Relaxed structures: Cd5S2Se2Te

In Cd5S2Se2Te, every Cd atom was replaced by Mg, Zn, Hg or Pb. Each began in the structure of Cd5S2Se2Te, and the atoms and the lattice relaxed within its symmetry.

Cd5S2Se2Te (Imm2), relaxed in LDA (SIESTA):
{"group": "Imm2", "cell": {"a": 4.262, "b": 21.378, "c": 5.982}, "sites": [["Cd", "2b", 0, 0.5, 0.0392], ["Cd", "4d", 0, 0.1104, 0.0051], ["Cd", "4d", 0, 0.296, 0.9773], ["S", "4d", 0, 0.2055, 0.2495], ["Se", "4d", 0, 0.3926, 0.2497], ["Te", "2a", 0, 0, 0.2477]]}

Mg5S2Se2Te (Imm2), relaxed in LDA (SIESTA):
{"group": "Imm2", "cell": {"a": 4.185, "b": 21.088, "c": 5.825}, "sites": [["Mg", "2b", 0, 0.5, 0.047], ["Mg", "4d", 0, 0.1119, 0.003], ["Mg", "4d", 0, 0.2955, 0.9773], ["S", "4d", 0, 0.2059, 0.2489], ["Se", "4d", 0, 0.3916, 0.2491], ["Te", "2a", 0, 0, 0.2466]]}

Zn5S2Se2Te (Imm2), relaxed in LDA (SIESTA):
{"group": "Imm2", "cell": {"a": 3.961, "b": 19.909, "c": 5.559}, "sites": [["S", "4d", 0, 0.2055, 0.7508], ["Se", "4d", 0, 0.3923, 0.7508], ["Te", "2a", 0, 0, 0.7525], ["Zn", "2b", 0, 0.5, 0.9586], ["Zn", "4d", 0, 0.1116, 0.996], ["Zn", "4d", 0, 0.2953, 0.0218]]}

Hg5S2Se2Te (Imm2), relaxed in PBEsol (VASP):
{"group": "Imm2", "cell": {"a": 4.32, "b": 21.637, "c": 6.104}, "sites": [["Hg", "2b", 0, 0.5, 0.0404], ["Hg", "4d", 0, 0.1088, 0.0066], ["Hg", "4d", 0, 0.2973, 0.9746], ["S", "4d", 0, 0.2053, 0.2474], ["Se", "4d", 0, 0.3932, 0.2507], ["Te", "2a", 0, 0, 0.251]]}

Hg5S2Se2Te (Imm2), relaxed in LDA (SIESTA):
{"group": "Imm2", "cell": {"a": 4.3, "b": 21.582, "c": 6.082}, "sites": [["Hg", "2b", 0, 0.5, 0.9562], ["Hg", "4d", 0, 0.1098, 0.9925], ["Hg", "4d", 0, 0.2962, 0.0274], ["S", "4d", 0, 0.2058, 0.7521], ["Se", "4d", 0, 0.3924, 0.7501], ["Te", "2a", 0, 0, 0.7496]]}

Hg5S2Se2Te (Imm2), held on the lattice of Cd5S2Se2Te, relaxed in PBEsol (VASP):
{"group": "Imm2", "cell": {"a": 4.289, "b": 21.513, "c": 6.034}, "sites": [["Hg", "2b", 0, 0.5, 0.9568], ["Hg", "4d", 0, 0.1089, 0.9922], ["Hg", "4d", 0, 0.2976, 0.0276], ["S", "4d", 0, 0.2057, 0.7533], ["Se", "4d", 0, 0.3929, 0.7492], ["Te", "2a", 0, 0, 0.7486]]}

Hg5S2Se2Te (Imm2), held on the lattice of Cd5S2Se2Te, relaxed in LDA (SIESTA):
{"group": "Imm2", "cell": {"a": 4.262, "b": 21.378, "c": 5.982}, "sites": [["Hg", "2b", 0, 0.5, 0.9517], ["Hg", "4d", 0, 0.1098, 0.9907], ["Hg", "4d", 0, 0.2967, 0.0314], ["S", "4d", 0, 0.2065, 0.7533], ["Se", "4d", 0, 0.3919, 0.7496], ["Te", "2a", 0, 0, 0.7482]]}
